Relaxed structures: GaAl7N8

The amount of Si in GaAl7N8 was varied, by putting it in place of one N atom (site 4 of 8) in cells of 32 and 16 atoms. In each cell the atoms and the lattice relaxed.

Si substituting for N (site 4 of 8) in GaAl7N8 (Cm), 6.25% Si, relaxed in LDA (VASP):
32
Lattice="-1.414 3.1445 5.2523 1.4172 3.137 -5.2471 -9.1686 -1.5794 -5.2964" pbc="T T T"
Al -7.718 1.556 -8.649
N -5.261 1.572 -7.995
N -7.991 1.568 -6.772
Al -6.182 1.572 -6.301
Al -8.914 0.008 -6.157
Al -8.913 3.12 -6.148
N -3.282 1.524 -5.615
N -5.871 -0.028 -5.345
N -5.805 3.153 -5.339
Al -3.958 3.145 -4.837
N -8.698 0.053 -4.262
N -8.66 3.076 -4.257
Si -0.724 3.11 -3.934
Al -6.905 0.045 -3.774
Al -6.856 3.089 -3.766
Al -9.622 1.571 -3.561
N -3.954 -0.009 -2.945
N -4.06 3.143 -2.928
N -6.586 1.553 -2.699
Ga -2.206 3.145 -2.331
Al -4.78 1.553 -2.221
Al -4.826 4.721 -2.247
N -9.533 1.566 -1.639
N -1.635 1.567 -1.34
N -1.635 4.71 -1.331
Al -7.666 1.558 -1.13
N -4.65 1.607 -0.344
Al -2.826 1.71 0.087
Al -2.862 4.556 0.066
Al -5.481 3.124 0.401
N -2.346 3.144 1.204
Ga -3.434 3.14 2.829

Si substituting for N (site 4 of 8) in GaAl7N8 (Cm), 12.5% Si, relaxed in LDA (VASP):
16
Lattice="0 -3.1046 0 -1.4427 0 5.3852 -9.4609 1.5523 -5.463" pbc="T T T"
N -8.838 0 -4.408
Al -7.06 0 -3.888
Al -9.468 -1.552 -3.538
N -6.867 -1.552 -2.789
Al -5.036 -1.552 -2.33
N -9.699 -1.552 -1.62
Al -7.856 -1.552 -1.107
Al -10.635 0 -0.936
N -4.922 -1.552 -0.441
Al -3.087 -1.552 -0.161
N -7.46 0 -0.079
Al -5.627 0 0.409
Si -2.24 0 1.319
N -5.636 0 2.355
Ga -3.696 0 2.983
N -3.134 -1.552 4.012
